Relaxed structures: Sr2HfTiO6

Biaxial strain was applied to Sr2HfTiO6 in the (100) plane. Positive strain is tensile. The atoms and the rest of the lattice relaxed, so that the only stress is the imposed one.

Sr2HfTiO6 (Pmm2), -3% biaxial strain in the (100) plane, relaxed in PBEsol (VASP):
{"group": "Pmm2", "cell": {"a": 4.075, "b": 7.695, "c": 3.936}, "sites": [["Hf", "1a", 0, 0, 0.9279], ["O", "1a", 0, 0, 0.4316], ["O", "1b", 0, 0.5, 0.4342], ["O", "1c", 0.5, 0, 0.9303], ["O", "1d", 0.5, 0.5, 0.9219], ["O", "2g", 0, 0.2601, 0.9559], ["Sr", "2h", 0.5, 0.2606, 0.4102], ["Ti", "1b", 0, 0.5, 0.9019]]}

Sr2HfTiO6 (Pmm2), -1.5% biaxial strain in the (100) plane, relaxed in PBEsol (VASP):
{"group": "Pmm2", "cell": {"a": 4.043, "b": 7.814, "c": 3.997}, "sites": [["Hf", "1a", 0, 0, 0.928], ["O", "1a", 0, 0, 0.4326], ["O", "1b", 0, 0.5, 0.438], ["O", "1c", 0.5, 0, 0.9375], ["O", "1d", 0.5, 0.5, 0.9267], ["O", "2g", 0, 0.26, 0.9521], ["Sr", "2h", 0.5, 0.2609, 0.4066], ["Ti", "1b", 0, 0.5, 0.8997]]}

Sr2HfTiO6 (Pmm2), +1.5% biaxial strain in the (100) plane, relaxed in PBEsol (VASP):
{"group": "Pmm2", "cell": {"a": 3.974, "b": 8.052, "c": 4.119}, "sites": [["Hf", "1a", 0, 0, 0.9234], ["O", "1a", 0, 0, 0.4381], ["O", "1b", 0, 0.5, 0.4471], ["O", "1c", 0.5, 0, 0.9749], ["O", "1d", 0.5, 0.5, 0.9398], ["O", "2g", 0, 0.2597, 0.9472], ["Sr", "2h", 0.5, 0.2611, 0.3859], ["Ti", "1b", 0, 0.5, 0.8906]]}

Sr2HfTiO6 (Pmm2), +3% biaxial strain in the (100) plane, relaxed in PBEsol (VASP):
{"group": "Pmm2", "cell": {"a": 3.934, "b": 8.171, "c": 4.18}, "sites": [["Hf", "1a", 0, 0, 0.9186], ["O", "1a", 0, 0, 0.4413], ["O", "1b", 0, 0.5, 0.4533], ["O", "1c", 0.5, 0, 0.9909], ["O", "1d", 0.5, 0.5, 0.9488], ["O", "2g", 0, 0.2593, 0.9454], ["Sr", "2h", 0.5, 0.2607, 0.3747], ["Ti", "1b", 0, 0.5, 0.887]]}

Sr2HfTiO6 (Pmm2), +3% biaxial strain in the (100) plane, other dimensions held, relaxed in PBEsol (VASP):
{"group": "Pmm2", "cell": {"a": 4.011, "b": 8.171, "c": 4.18}, "sites": [["Hf", "1a", 0, 0, 0.9216], ["O", "1a", 0, 0, 0.4404], ["O", "1b", 0, 0.5, 0.4567], ["O", "1c", 0.5, 0, 0.9757], ["O", "1d", 0.5, 0.5, 0.9474], ["O", "2g", 0, 0.2596, 0.9516], ["Sr", "2h", 0.5, 0.2608, 0.3729], ["Ti", "1b", 0, 0.5, 0.8891]]}
